Trigonal K3DyV2O8 from first principles

The starting structure is Crystallography Open Database 4331325.

Method
VASP relaxed the atoms and the lattice in PBE+U, with PBE PAW potentials (O, K_sv, V_pv, Dy_3), a 520 eV cutoff, Gaussian smearing of 0.05 eV, U = 3.25 eV on V d and 5×5×3 k-points along the computed cell's own vectors. r2SCAN was run once at that geometry, with no U, from the same starting spins. The spins are collinear and spin–orbit coupling is left out, so no moment has an orbital part. An atom's moment is the part within a sphere round it, so the atoms' moments needn't add up to the cell's.

Computing times, on virtual CPUs of a shared Intel Xeon server
Method | k-points | Work | Runs | Total CPU time
PBE+U (VASP) | 5×5×3 | 1 cell of 14 atoms, relaxed | 5 | 2.2 h
r2SCAN (VASP) | 5×5×3 | 1 cell of 14 atoms, fixed geometry | 1 | 20 min
A total includes any relaxation, mostly from another method's geometry, and further runs for band edges, spin states, other properties or references, whose cells and meshes can differ.

The 4f electrons of Dy are frozen in the core, as in Dy³⁺, so no computed moment includes theirs. By Hund's rules the free ion has 10 μB, from spin and orbit together, and a crystal's field can lower that. The PBE+U formation energy is against the pure elements, each relaxed by the same method but with no U on V. It includes the fitted corrections of Wang et al. (2021) that the Materials Project uses: −0.687 eV for each O and −1.700 eV for each V. In a test on known compounds, such values lay typically 0.05 eV per atom from measured enthalpies, and over 0.18 in one case of ten. It doesn't show whether the crystal is stable against other compounds.

Results
Net spin moment of the 14-atom cell, without the 4f electrons of Dy: PBE+U gives 0.00 μB, r2SCAN gives 0.00 μB
Formation energy: PBE+U gives −2.736 eV/atom
Volume: PBE+U gives 17.20 Å³ per atom

In PBE+U the state given has no atom with a moment of 0.1 μB or more, and a gap at the computed k-points. Its spins started with sizes of 3 μB on V. The crystal was first relaxed from a start with parallel spins, and two other patterns of signs were then tried at that geometry. Both ended with much the same moments as the first. An order that wasn't tried may lie lower. The relaxation kept the symmetry of the atoms and their starting spins. Any distortions of under 0.02 Å were then averaged out.

Structure
The crystal is trigonal, P-3m1 (No. 164), with a = 6.013 Å, c = 7.688 Å. These and the sites are of the conventional cell, and the computed one has 14 atoms.

Element | Site | Position | Spin moment in PBE+U, without the 4f electrons of Dy (μB) | Spin moment in r2SCAN, without the 4f electrons of Dy (μB)
O | 2d | 1/3, 2/3, 0.0256 | 0.00 | 0.00
O | 6i | 0.1742, 0.3485, 0.3245 | 0.00 | 0.00
K | 2d | 2/3, 1/3, 0.3100 | 0.00 | 0.00
K | 1a | 0, 0, 0 | 0.00 | 0.00
V | 2d | 1/3, 2/3, 0.2441 | 0.00 | 0.00
Dy | 1b | 0, 0, 1/2 | 0.00 | 0.00

Experiment
The measured lattice constant a is 5.9016 Å at 293 K (Kimani et al., 2012), while PBE+U gives 6.013 Å. The measured lattice constant c is 7.6047 Å at 293 K (Kimani et al., 2012), while PBE+U gives 7.688 Å.